Relaxed structures: Nb5Mn4Ru

In Nb5Mn4Ru, one Ru atom in 4 was replaced by Co or Ni. All runs used one cell of 40 atoms, in which the atoms and the lattice relaxed.

Nb5Mn4Ru (P4/mmm), relaxed in r2SCAN+rVV10:
{"group": "P4/mmm", "cell": {"a": 3.062, "c": 15.371}, "sites": [["Mn", "2h", 0.5, 0.5, 0.0987], ["Mn", "2h", 0.5, 0.5, 0.2975], ["Nb", "1a", 0, 0, 0], ["Nb", "2g", 0, 0, 0.1967], ["Nb", "2g", 0, 0, 0.3927], ["Ru", "1d", 0.5, 0.5, 0.5]]}

Co substituting for Ru in Nb5Mn4Ru (P4/mmm), 1 in 4, spin-polarized, relaxed in r2SCAN:
{"group": "I4/mmm", "cell": {"a": 6.133, "c": 30.782}, "sites": [["Co", "2b", 0, 0, 0.5], ["Mn", "4e", 0, 0, 0.1009], ["Mn", "4e", 0, 0, 0.2005], ["Mn", "4e", 0, 0, 0.2994], ["Mn", "4e", 0, 0, 0.3988], ["Mn", "8g", 0, 0.5, 0.1013], ["Mn", "8g", 0, 0.5, 0.2006], ["Nb", "8f", 0.25, 0.25, 0.25], ["Nb", "16m", 0.2478, 0.2478, 0.447], ["Nb", "16m", 0.2497, 0.2497, 0.1514], ["Ru", "2a", 0, 0, 0], ["Ru", "4c", 0, 0.5, 0]]}

Co substituting for Ru in Nb5Mn4Ru (P4/mmm), 1 in 4, spin-polarized, relaxed in PBEsol:
{"group": "I4/mmm", "cell": {"a": 6.08, "c": 30.584}, "sites": [["Co", "2b", 0, 0, 0.5], ["Mn", "4e", 0, 0, 0.1011], ["Mn", "4e", 0, 0, 0.2006], ["Mn", "4e", 0, 0, 0.2993], ["Mn", "4e", 0, 0, 0.3984], ["Mn", "8g", 0, 0.5, 0.1015], ["Mn", "8g", 0, 0.5, 0.2006], ["Nb", "8f", 0.25, 0.25, 0.25], ["Nb", "16m", 0.2476, 0.2476, 0.4469], ["Nb", "16m", 0.2497, 0.2497, 0.1514], ["Ru", "2a", 0, 0, 0], ["Ru", "4c", 0, 0.5, 0]]}

Ni substituting for Ru in Nb5Mn4Ru (P4/mmm), 1 in 4, spin-polarized, relaxed in r2SCAN:
{"group": "I4/mmm", "cell": {"a": 6.127, "c": 30.822}, "sites": [["Mn", "4e", 0, 0, 0.101], ["Mn", "4e", 0, 0, 0.2005], ["Mn", "4e", 0, 0, 0.2993], ["Mn", "4e", 0, 0, 0.3985], ["Mn", "8g", 0, 0.5, 0.1013], ["Mn", "8g", 0, 0.5, 0.2006], ["Nb", "8f", 0.25, 0.25, 0.25], ["Nb", "16m", 0.2477, 0.2477, 0.4469], ["Nb", "16m", 0.2497, 0.2497, 0.1514], ["Ni", "2b", 0, 0, 0.5], ["Ru", "2a", 0, 0, 0], ["Ru", "4c", 0, 0.5, 0]]}

Ni substituting for Ru in Nb5Mn4Ru (P4/mmm), 1 in 4, spin-polarized, relaxed in PBEsol:
{"group": "I4/mmm", "cell": {"a": 6.073, "c": 30.651}, "sites": [["Mn", "4e", 0, 0, 0.1012], ["Mn", "4e", 0, 0, 0.2006], ["Mn", "4e", 0, 0, 0.2992], ["Mn", "4e", 0, 0, 0.3979], ["Mn", "8g", 0, 0.5, 0.1017], ["Mn", "8g", 0, 0.5, 0.2007], ["Nb", "8f", 0.25, 0.25, 0.25], ["Nb", "16m", 0.2474, 0.2474, 0.4467], ["Nb", "16m", 0.2498, 0.2498, 0.1515], ["Ni", "2b", 0, 0, 0.5], ["Ru", "2a", 0, 0, 0], ["Ru", "4c", 0, 0.5, 0]]}

Ni substituting for Ru in Nb5Mn4Ru (P4/mmm), 1 in 4, spin-polarized, relaxed in r2SCAN+rVV10:
{"group": "I4/mmm", "cell": {"a": 6.111, "c": 30.743}, "sites": [["Mn", "4e", 0, 0, 0.101], ["Mn", "4e", 0, 0, 0.2005], ["Mn", "4e", 0, 0, 0.2993], ["Mn", "4e", 0, 0, 0.3985], ["Mn", "8g", 0, 0.5, 0.1013], ["Mn", "8g", 0, 0.5, 0.2006], ["Nb", "8f", 0.25, 0.25, 0.25], ["Nb", "16m", 0.2477, 0.2477, 0.4469], ["Nb", "16m", 0.2497, 0.2497, 0.1514], ["Ni", "2b", 0, 0, 0.5], ["Ru", "2a", 0, 0, 0], ["Ru", "4c", 0, 0.5, 0]]}
